Tetragonal CoNi2Si2 from first principles

CoNi2Si2 was derived from WNi2Si2 (I4/mmm; itself made from HfNi2Si2 by substitution) by replacing W by Co.

Structure relaxed by r2SCAN in the program VASP. Also run on that structure: PBEsol+SOC (VASP). Relaxed separately: PBEsol (VASP) and the machine-learned potential SevenNet-0.

Computing times, on virtual CPUs of a shared Intel Xeon server
Method | k-points | One run
r2SCAN (VASP) | 12×12×12 | 3.8 min on 8 CPUs
PBEsol (VASP) | 12×12×12 | 5.2 min on 1 CPU
PBEsol+SOC (VASP) | 12×12×12 | 4.2 min on 4 CPUs
rSCAN (VASP) | 12×12×12 | 6 min on 4 CPUs
HSE06 (VASP) | 7×7×7 | 70 min on 16 CPUs
SevenNet-0 | n/a | under 1 s on 1 CPU
One run is the wall time to compute the 5-atom cell from scratch, at fixed geometry with those k-points, plus any analysis of its bands, orbitals and charges, which differs between methods.

A machine-learned potential finds that this structure, once disturbed, distorts and gains at least 227 meV per atom. r2SCAN tends to overstate a metal's moments. The density of states is a broadened average over interpolated bands, and can be 20% or more from the value at the Fermi level itself. Bulk CoNi2Si2 was computed with parallel spins. At its relaxed geometry under PBEsol, the lower of two antiparallel starts ends within 15 meV per magnetic atom, so the true order is left open. That test may not hold for r2SCAN, which finds much larger moments.

The crystal is tetragonal (I4/mmm). Its primitive cell in extended XYZ format, in Å:
5
Lattice="-3.4602 0 0 0 3.4602 0 1.7301 -1.7301 -5.1703" pbc="T T T"
Si -1.73 1.73 -1.136
Si 0 0 -4.034
Ni -1.73 0 -2.585
Ni 0 1.73 -2.585
Co 0 0 0

Property | Method and value
Formation energy (eV/atom) | r2SCAN gives −0.092, PBEsol gives −0.178, SevenNet-0 gives −0.172
Spin moment per atom (μB) | r2SCAN gives 0.42, PBEsol gives 0.09, PBEsol+SOC gives 0.19
Volume per atom (Å³) | r2SCAN gives 12.38, PBEsol gives 11.83, SevenNet-0 gives 12.38
Density of states at E_F (states/eV per atom) | r2SCAN gives 0.42, PBEsol gives 0.74, PBEsol+SOC gives 0.77

It has no band gap in r2SCAN, and the states at the Fermi level are mainly Ni d and Co d. rMGGAC in the program VASP has no result, as it failed a test of convergence.

At 0 K, SevenNet-0 finds it unstable against strain.